Relaxed structures: Cu4P6N12O

In Cu4P6N12O, every P atom was replaced by As or Sb. Each began in the structure of Cu4P6N12O, and the atoms and the lattice relaxed within its symmetry.

Cu4P6N12O (I-43m), spin-polarized, relaxed in PBEsol (GPAW):
{"group": "I-43m", "cell": {"a": 7.997}, "sites": [["Cu", "8c", 0.144, 0.144, 0.856], ["N", "24g", 0.103, 0.3655, 0.3655], ["O", "2a", 0, 0, 0], ["P", "12d", 0, 0.25, 0.5]]}

Cu4As6N12O (I-43m), spin-polarized, relaxed in PBEsol (GPAW):
{"group": "I-43m", "cell": {"a": 8.389}, "sites": [["As", "12d", 0, 0.25, 0.5], ["Cu", "8c", 0.1391, 0.1391, 0.8609], ["N", "24g", 0.1221, 0.3707, 0.3707], ["O", "2a", 0, 0, 0]]}

Cu4Sb6N12O (I-43m), unstable to distortion according to a learned potential, relaxed in PBEsol (GPAW):
{"group": "I-43m", "cell": {"a": 8.862}, "sites": [["Cu", "8c", 0.1349, 0.1349, 0.8651], ["N", "24g", 0.122, 0.122, 0.6394], ["O", "2a", 0, 0, 0], ["Sb", "12d", 0, 0.25, 0.5]]}

Cu4As6N12O (I-43m), held on the lattice of Cu4P6N12O, relaxed in r2SCAN (VASP):
{"group": "I-43m", "cell": {"a": 7.981}, "sites": [["As", "12d", 0, 0.25, 0.5], ["Cu", "8c", 0.1333, 0.1333, 0.8667], ["N", "24g", 0.127, 0.127, 0.6281], ["O", "2a", 0, 0, 0]]}

Cu4As6N12O (I-43m), held on the lattice of Cu4P6N12O, relaxed in PBEsol (GPAW):
{"group": "I-43m", "cell": {"a": 7.997}, "sites": [["As", "12d", 0, 0.25, 0.5], ["Cu", "8c", 0.1331, 0.1331, 0.8669], ["N", "24g", 0.1259, 0.1259, 0.6303], ["O", "2a", 0, 0, 0]]}
